Crystal record: La2Rh4ZnIn5 (Cmmm)

This crystal was built from LaRh2Zn3 (P6/mmm) by replacing 83.3% of the Zn by In in an ordered pattern.

The DFT code relaxed the cell in r2SCAN, with the DFT code's soft PAW datasets, plane waves to 500 eV, Gaussian smearing of 0.1 eV. A copy was also relaxed with the hybrid HSE06, PBEsol and the machine-learned potential PET-OMat-S.

Computing times, on virtual CPUs of a shared Intel Xeon server
Method | k-points | One run
r2SCAN | 6×6×4 | 3.5 min on 2 CPUs
PBEsol | 6×6×4 | 3.3 min on 1 CPU
HSE06 | 6×6×4 | 2.6 min on 16 CPUs
HSEsol | 6×6×4 | 2.9 min on 12 CPUs
PET-OMat-S | n/a | under 1 s on 1 CPU
One run is the wall time to compute the 12-atom cell from scratch, at fixed geometry with those k-points, plus any analysis of its bands, orbitals and charges, which differs between methods.

HSE06 tends to make a metal's bands too wide and its moments too large, so a GGA is often nearer to measurement. The density of states is a broadened average over interpolated bands, and can be 20% or more from the value at the Fermi level itself.

Property | Method and value
Formation energy (eV/atom) | r2SCAN gives −0.561, HSE06 gives −0.644, PBEsol gives −0.468, PET-OMat-S gives −0.466
Volume per atom (Å³) | r2SCAN gives 21.00, HSE06 gives 20.99, PBEsol gives 20.48, PET-OMat-S gives 21.42
Bulk modulus (GPa) | PBEsol gives 109, PET-OMat-S gives 92
Density of states within 0.4 eV of E_F (states/eV per atom) | r2SCAN gives 0.62, HSE06 gives 0.49, PBEsol gives 0.67
Shear modulus (GPa) | PBEsol gives 35, PET-OMat-S gives 30
Debye temperature from elasticity (K) | PBEsol gives 242, PET-OMat-S gives 225

It has no band gap in r2SCAN. It has none in HSE06 or HSEsol either.

At 0 K, r2SCAN finds it unstable, with imaginary vibration at the zone centre (down to 38i cm⁻¹).

The crystal is orthorhombic (Cmmm). Its primitive cell in extended XYZ format, in Å:
12
Lattice="5.0866 2.9021 0 -5.0866 2.9021 0 0 0 8.5366" pbc="T T T"
In 2.543 1.451 2.134
In 2.543 1.451 6.402
In 0 2.902 2.134
In -2.543 1.451 2.134
In -2.543 1.451 6.402
Zn 0 2.902 6.402
Rh -1.56 2.902 8.477
Rh -1.56 2.902 4.328
Rh 1.56 2.902 8.477
Rh 1.56 2.902 4.328
La 0 0 0.006
La 0 0 4.263